Computed properties of Ga3Al3TeSe2S3 (P31m)

Ga3Al3TeSe2S3 was built from GaAlTeS (P3m1) by replacing 66.7% of the Te by Se in an ordered pattern.

How was it computed?
Our DFT code relaxed the cell in r2SCAN+D3(BJ), with our DFT code's soft PAW datasets, plane waves to 500 eV, Gaussian smearing of 0.02 eV. A copy was also relaxed with the hybrid HSE06+D3(BJ) (our DFT code) and rVV10 (our DFT code).

Computing times, on virtual CPUs of a shared AMD EPYC server
Method | k-points | One run
r2SCAN+D3(BJ) (our DFT code) | 5×5×3 | 49 s on 1 CPU
r2SCAN+D3(BJ) (GPAW) | 5×5×3 | not given
rVV10 (our DFT code) | 5×5×3 | 39 s on 1 CPU
r2SCAN+rVV10 (VASP) | 5×5×3 | not given
M06-SX (VASP) | 3×3×2 | not given
HSE06+D3(BJ) (our DFT code) | 3×3×2 | 80 s on 1 CPU
One run is the wall time to compute the 12-atom cell from scratch, at fixed geometry with those k-points, plus any analysis of its bands, orbitals and charges, which differs between methods. Semilocal runs correct the energies, forces and stresses of HSE06+D3(BJ) (our DFT code) for a coarse k-mesh, and a single run's time leaves them out.

Spin-orbit coupling is left out of the properties listed below, though the crystal holds Te. The formation energy's elemental references include the S8 molecule. HSE06+D3(BJ) (our DFT code): In tests on layered crystals, this functional made a layer's own lattice about 1% too small, and put the layers about 3% too close. The HSE06+D3(BJ) k-mesh is coarse, which can put its gap about 0.05 eV off.

Where are the atoms?
The crystal is trigonal (P31m). Its primitive cell in extended XYZ format, in Å:
12
Lattice="5.5847 3.2243 0 5.5847 -3.2243 0 0 0 -8.081" pbc="T T T"
Al 5.582 -3.222 -5.775
Al 3.726 0.002 -5.775
Al 7.446 -0.004 -5.775
S 1.862 1.073 -4.829
S 5.586 1.076 -4.829
S 3.721 -2.149 -4.829
Ga 5.535 -3.196 -0.163
Ga 3.773 0.029 -0.163
Ga 7.446 -0.058 -0.163
Se 5.585 -1.075 -1.356
Se 3.723 2.15 -1.356
Te 1.862 -1.075 -1.561

What does the calculation predict?
Property | Method and value
Band gap (eV) | r2SCAN+D3(BJ) gives 1.66, HSE06+D3(BJ) gives 1.80, rVV10 gives 1.12
Formation energy (eV/atom) | r2SCAN+D3(BJ) gives −0.800, HSE06+D3(BJ) gives −0.779, rVV10 gives −0.723
Volume per atom (Å³) | r2SCAN+D3(BJ) gives 24.25, HSE06+D3(BJ) gives 23.19, rVV10 gives 25.01
Bulk modulus (GPa) | HSE06+D3(BJ) gives 37, rVV10 gives 31

In r2SCAN+D3(BJ) the gap is indirect.

What is known of its stability?
At 0 K, r2SCAN+D3(BJ) finds no imaginary vibration at the zone centre.